Relaxed structures: Ba2SbPO6

In Ba2SbPO6, every Ba atom was replaced by Ca, Sr or Pb. Each began in the structure of Ba2SbPO6, and the atoms and the lattice relaxed within its symmetry.

Pb2SbPO6 (Fm-3m), held on the lattice of Ba2SbPO6, relaxed in PBE (ABINIT):
{"group": "Fm-3m", "cell": {"a": 8.157}, "sites": [["O", "24e", 0, 0, 0.2173], ["P", "4a", 0, 0, 0], ["Pb", "8c", 0.25, 0.25, 0.25], ["Sb", "4b", 0, 0, 0.5]]}
